HfSi4Ge5 (Cm)

HfSi4Ge5 was modelled from SnSi4Ge5 (R3m; itself made from SiGe by substitution) by replacing Sn by Hf.

Method
PBEsol: plane-wave DFT (VASP), gave the structure

Computing times, on virtual CPUs of a shared server
Method | k-points | One run
PBEsol (VASP) | 9×9×2 | 4.3 min on 2 CPUs
TPSS (VASP) | 9×9×2 | 7.5 min on 2 CPUs
One run is the wall time to compute the 10-atom cell from scratch, at fixed geometry with those k-points, plus any analysis of its bands, orbitals and charges, which differs between methods.

The relaxed crystal lies within 0.1 Å of the higher symmetry R3m. In a test of crystals so near a higher symmetry, about one in twenty had stopped over 1 meV per atom short of its minimum.

Structure
data_HfSi4Ge5
_symmetry_space_group_name_H-M 'Cm'
_symmetry_Int_Tables_number 8
_cell_length_a 6.821
_cell_length_b 3.938
_cell_length_c 16.828
_cell_angle_alpha 90
_cell_angle_beta 97.67
_cell_angle_gamma 90
loop_
_atom_site_label
_atom_site_fract_x
_atom_site_fract_y
_atom_site_fract_z
Si1 0.9979 0 0.9947
Si2 0.3943 0 0.186
Si3 0.2048 0 0.6124
Si4 0.6011 0 0.8032
Ge1 0.3468 0 0.042
Ge2 0.7438 0 0.2354
Ge3 0.1575 0 0.4696
Ge4 0.5536 0 0.6592
Ge5 0.9501 0 0.8507
Hf1 0.8001 0 0.3967

Hf has 4 Ge at 2.58 to 2.69 Å; Si has 4 Ge at 2.38 to 2.42 Å.

Stability
In PBEsol it is unstable against its elements.

Properties
Band gap (eV): PBEsol gives 0.07
Formation energy (eV/atom): PBEsol gives 0.150
Volume per atom (Å³): PBEsol gives 22.40

Local-orbital PBE in the program SIESTA has no result, as its relaxation didn't settle in 14 steps. The tight-binding model GFN1-xTB has no result, as it failed a test of convergence.